Relaxed structures: EuCdSn

Films of EuCdSn with (10-10) faces were cut to different thicknesses. Each has the bulk's composition, and bare surfaces. The in-plane lattice was held at the bulk's, and all atoms relaxed.

The (10-10) surface of EuCdSn (P63mc), 4.2 Å film, spin-polarized, relaxed in PBEsol:
6
Lattice="4.8867 0 0 0 7.5911 0 0 0 15.8216" pbc="T T F"
Cd 0 5.124 6.573
Sn 0 2.334 6.66
Eu 2.443 0.083 7.287
Eu 2.443 3.879 8.535
Cd 0 1.328 9.249
Sn 0 6.129 9.161

The (10-10) surface of EuCdSn (P63mc), 8.5 Å film, spin-polarized, relaxed in PBEsol:
12
Lattice="4.8867 0 0 0 7.5911 0 0 0 20.0541" pbc="T T F"
Cd 0 5.131 6.377
Sn 0 2.119 6.473
Eu 2.443 0.089 7.592
Eu 2.443 3.788 7.955
Sn 0 6.066 9.23
Cd 0 1.685 9.321
Cd 2.443 5.48 10.733
Sn 2.443 2.27 10.824
Eu 0 7.583 12.099
Eu 0 3.884 12.462
Sn 2.443 5.914 13.581
Cd 2.443 1.335 13.677

The (10-10) surface of EuCdSn (P63mc), 12.7 Å film, spin-polarized, relaxed in PBEsol:
18
Lattice="4.8867 0 0 0 7.5911 0 0 0 24.2865" pbc="T T F"
Cd 0 5.115 6.388
Sn 0 2.087 6.457
Eu 2.443 0.046 7.546
Eu 2.443 3.747 7.949
Cd 0 1.585 9.288
Sn 0 6.091 9.255
Cd 2.443 5.492 10.674
Sn 2.443 2.175 10.751
Eu 0 3.875 12.086
Eu 0 0.079 12.2
Sn 2.443 5.97 13.535
Cd 2.443 1.697 13.613
Sn 0 2.295 15.031
Cd 0 5.38 14.998
Eu 2.443 7.543 16.338
Eu 2.443 3.841 16.741
Sn 0 5.883 17.83
Cd 0 1.319 17.899

The (10-10) surface of EuCdSn (P63mc), 16.9 Å film, spin-polarized, relaxed in PBEsol:
24
Lattice="4.8867 0 0 0 7.5911 0 0 0 28.5189" pbc="T T F"
Sn 0 2.07 6.449
Cd 0 5.097 6.385
Eu 2.443 0.037 7.564
Eu 2.443 3.733 7.942
Cd 0 1.589 9.278
Sn 0 6.068 9.251
Sn 2.443 2.176 10.75
Cd 2.443 5.452 10.683
Eu 0 0.053 12.144
Eu 0 3.855 12.103
Cd 2.443 1.599 13.575
Sn 2.443 6.023 13.55
Cd 0 5.395 14.944
Sn 0 2.227 14.969
Eu 2.443 0.059 16.416
Eu 2.443 3.849 16.375
Cd 0 1.656 17.836
Sn 0 5.972 17.769
Cd 2.443 5.385 19.241
Sn 2.443 2.273 19.268
Eu 0 7.528 20.577
Eu 0 3.832 20.955
Cd 2.443 1.301 22.134
Sn 2.443 5.865 22.07
